Relaxed structures: Pt4Ag

The outermost plane of Pt on both faces of a (101) film of Pt4Ag was replaced by Ni, Rh or Pd. The film has 15 atoms in its cell. They relaxed, at the in-plane lattice that an earlier step gave it.

A (101) film of Pt4Ag, about 10 Å thick ({531} on the underlying cubic axes), relaxed in PBEsol:
15
Lattice="4.833 0.0005 0 -0.7883 4.7678 0 0 0 22.2523" pbc="T T F"
Pt 2.472 3.826 6.722
Pt 0.091 4.743 7.239
Ag 3.338 1.487 7.633
Pt 0.878 2.475 8.425
Pt 3.305 3.809 9.203
Pt 1.71 0.223 9.807
Pt 4.116 1.452 10.46
Ag 1.675 2.675 11.126
Pt 4.067 3.898 11.792
Pt 2.428 0.359 12.445
Pt 0.045 1.541 13.049
Pt 2.472 2.875 13.827
Ag 0.012 3.863 14.62
Pt 3.259 0.607 15.013
Pt 0.878 1.524 15.53

A (101) film of Pt4Ag, about 10 Å thick ({531} on the underlying cubic axes), with Ni for the outermost Pt, spin-polarized, relaxed in PBEsol:
15
Lattice="4.833 0.0005 0 -0.7883 4.7678 0 0 0 21.8108" pbc="T T F"
Ni 2.4 3.879 6.73
Pt 0.873 0.06 7.086
Ag 3.295 1.524 7.323
Pt 0.85 2.519 8.18
Pt 3.308 3.791 8.972
Pt 1.715 0.224 9.598
Pt 4.108 1.443 10.213
Ag 1.675 2.675 10.905
Pt 4.075 3.908 11.598
Pt 2.423 0.359 12.213
Pt 0.043 1.559 12.839
Pt 2.501 2.831 13.631
Ag 0.055 3.826 14.488
Pt 3.265 0.522 14.724
Ni 0.95 1.471 15.081

A (101) film of Pt4Ag, about 10 Å thick ({531} on the underlying cubic axes), with Rh for the outermost Pt, spin-polarized, relaxed in PBEsol:
15
Lattice="4.833 0.0005 0 -0.7883 4.7678 0 0 0 21.8108" pbc="T T F"
Rh 2.454 3.826 6.545
Pt 0.084 4.722 7.031
Ag 3.345 1.484 7.398
Pt 0.89 2.47 8.19
Pt 3.29 3.805 8.971
Pt 1.71 0.226 9.589
Pt 4.115 1.443 10.231
Ag 1.675 2.675 10.905
Pt 4.068 3.907 11.579
Pt 2.428 0.357 12.222
Pt 0.061 1.545 12.84
Pt 2.46 2.879 13.62
Ag 0.005 3.866 14.413
Pt 3.267 0.628 14.779
Rh 0.896 1.524 15.265

A (101) film of Pt4Ag, about 10 Å thick ({531} on the underlying cubic axes), with Pd for the outermost Pt, relaxed in PBEsol:
15
Lattice="4.833 0.0005 0 -0.7883 4.7678 0 0 0 21.8108" pbc="T T F"
Pd 2.461 3.788 6.44
Pt 0.881 0.106 7.095
Ag 3.292 1.456 7.442
Pt 0.826 2.552 8.207
Pt 3.28 3.821 8.956
Pt 1.693 0.226 9.611
Pt 4.112 1.464 10.238
Ag 1.675 2.675 10.905
Pt 4.071 3.886 11.572
Pt 2.445 0.356 12.2
Pt 0.07 1.529 12.855
Pt 2.524 2.798 13.604
Ag 0.059 3.894 14.369
Pt 3.257 0.476 14.716
Pd 0.889 1.562 15.371
